IrPt4 (I4/m)

The starting structure is that of Pt (Fm-3m), with 1/5 of the Pt replaced by Ir in one ordered arrangement.

We optimised the atoms and lattice with plane-wave PBE in VASP, keeping the symmetry. For comparison we relaxed it with the machine-learned potential MACE-MPA-0.

Computing times, on virtual CPUs of a shared server
Method | k-points | One run
PBE (VASP) | 11×11×11 | 3 min on 1 CPU
MACE-MPA-0 | n/a | under 1 s on 1 CPU
One run is the wall time to compute the 5-atom cell from scratch, at fixed geometry with those k-points, plus any analysis of its bands, orbitals and charges, which differs between methods.

The density of states is a broadened average over interpolated bands, and can be 20% or more from the value at the Fermi level itself.

The crystal is tetragonal (I4/m). Its primitive cell in POSCAR format:
IrPt4
1.0
-3.1216 3.1216 1.9727
3.1216 -3.1216 1.9727
3.1216 3.1216 -1.9727
Ir Pt
1 4
Direct
0 0 0
0.6008 0.7976 0.3984
0.2024 0.6008 0.8033
0.7976 0.3992 0.1967
0.3992 0.2024 0.6016

Property | PBE | MACE-MPA-0
Formation energy (eV/atom) | 0.047 | 0.048
Volume per atom (Å³) | 15.38 | 15.34
Bulk modulus (GPa) | n/a | 271
Density of states at E_F (states/eV per atom) | 1.63 | n/a

It has no band gap in PBE, and the states at the Fermi level are mainly Pt d and Ir d.

At 0 K, MACE-MPA-0 finds no imaginary vibration in a supercell of 40 atoms. In PBE it is unstable against its elements.